ScZr4Ni5Sn5 (R3m)

The starting structure is Materials Project mp-1215369.

VASP relaxed the atoms and the lattice in PBE, with PBE PAW potentials (Sc_sv, Ni_pv, Zr_sv, Sn_d), a 520 eV cutoff, Gaussian smearing of 0.1 eV and 7×7×7 k-points along the computed cell's own vectors. The spins are collinear and spin–orbit coupling is left out, so no moment has an orbital part. An atom's moment is the part within a sphere round it, so the atoms' moments needn't add up to the cell's.

Computing times, on virtual CPUs of a shared server
Method | k-points | Work | Runs | Total CPU time
PBE (VASP) | 7×7×7 | 1 cell of 15 atoms, relaxed | 5 | 8.4 h
A total includes any relaxation, mostly from another method's geometry, and further runs for band edges, spin states, other properties or references, whose cells and meshes can differ.

The PBE formation energy is against the pure elements, each relaxed by the same method, and has no fitted corrections. In a test on known compounds, such values lay typically 0.05 eV per atom from measured enthalpies, and over 0.18 in one case of ten. It doesn't show whether the crystal is stable against other compounds.

The crystal is trigonal (R3m). Its 15-atom cell in POSCAR format:
ScZr4Ni5Sn5
1.0
2.175 3.7672 0
-2.175 3.7672 0
0 -2.5115 17.7605
Sc Ni Zr Sn
1 5 4 5
Direct
0.9505 0.9505 0.8514
0.0007 0.0007 0.002
0.4002 0.4002 0.2006
0.7999 0.7999 0.3998
0.1998 0.1998 0.5995
0.5993 0.5993 0.798
0.3499 0.3499 0.0497
0.75 0.75 0.2499
0.1499 0.1499 0.4497
0.5497 0.5497 0.6492
0.6498 0.6498 0.9495
0.8499 0.8499 0.5496
0.25 0.25 0.75
0.0503 0.0503 0.1508
0.4501 0.4501 0.3502

Spin moments in μB, in the same order of atoms:
PBE: 0.00 0.00 0.00 0.00 0.00 0.00 0.00 0.00 0.00 0.00 0.00 0.00 0.00 0.00 0.00

Net spin moment of the 15-atom cell: PBE gives 0.00 μB
Formation energy: PBE gives −0.674 eV/atom
Volume: PBE gives 19.40 Å³ per atom

In PBE the state given has no atom with a moment of 0.1 μB or more, and no gap or one of under 0.1 eV. Its spins started with sizes of 1.5 μB on Ni. The crystal was first relaxed from a start with parallel spins, and two other patterns of signs were then tried at that geometry. Both ended with much the same moments as the first. An order that wasn't tried may lie lower. The relaxation kept the symmetry of the atoms and their starting spins. Any distortions of under 0.02 Å were then averaged out.